Crystal record: La2PdPtGe4 (Amm2)

This crystal was built from LaPtGe2 (Cmcm) by making a 1 + 1 superlattice of Pt and Pd (001) planes.

How was it computed?
VASP relaxed the cell in r2SCAN, with PBE PAW potentials (Ge_d, Pd, La, Pt), a 500 eV cutoff, Gaussian smearing of 0.1 eV. A copy was also relaxed with PBEsol (VASP) and the machine-learned potential MACE-MPA-0.

Computing times, on virtual CPUs of a shared Intel Xeon server
Method | k-points | One run
r2SCAN (VASP) | 8×8×8 | not given
r2SCAN (GPAW) | 8×8×8 | 51 min on 8 CPUs
PBEsol (VASP) | 8×8×8 | not given
mBEEF (VASP) | 8×8×8 | not given
MACE-MPA-0 | n/a | under 1 s on 1 CPU
One run is the wall time to compute the 8-atom cell from scratch, at fixed geometry with those k-points, plus any analysis of its bands, orbitals and charges, which differs between methods.

The density of states is a broadened average over interpolated bands, and can be 20% or more from the value at the Fermi level itself.

Where are the atoms?
Orthorhombic, Amm2 (No. 38), with a = 4.418 Å, b = 4.412 Å, c = 17.361 Å
Ge 2a (0, 0, 0.4640), 2b (1/2, 0, 0.5366), 2a (0, 0, 0.7502), 2b (1/2, 0, 0.2505)
La 2a (0, 0, 0.1077), 2b (1/2, 0, 0.8910)
Pd 2a (0, 0, 0.3215)
Pt 2b (1/2, 0, 0.6785)

What does the calculation predict?
Property | Method and value
Formation energy (eV/atom) | r2SCAN gives −0.961, PBEsol gives −0.930, MACE-MPA-0 gives −0.900
Volume per atom (Å³) | r2SCAN gives 21.15, PBEsol gives 20.61, MACE-MPA-0 gives 21.53
Density of states within 0.4 eV of E_F (states/eV per atom) | r2SCAN gives 0.37, PBEsol gives 0.39

It has no band gap in r2SCAN.

What is known of its stability?
At 0 K, MACE-MPA-0 finds it unstable, with imaginary vibration at the zone centre (down to 35i cm⁻¹).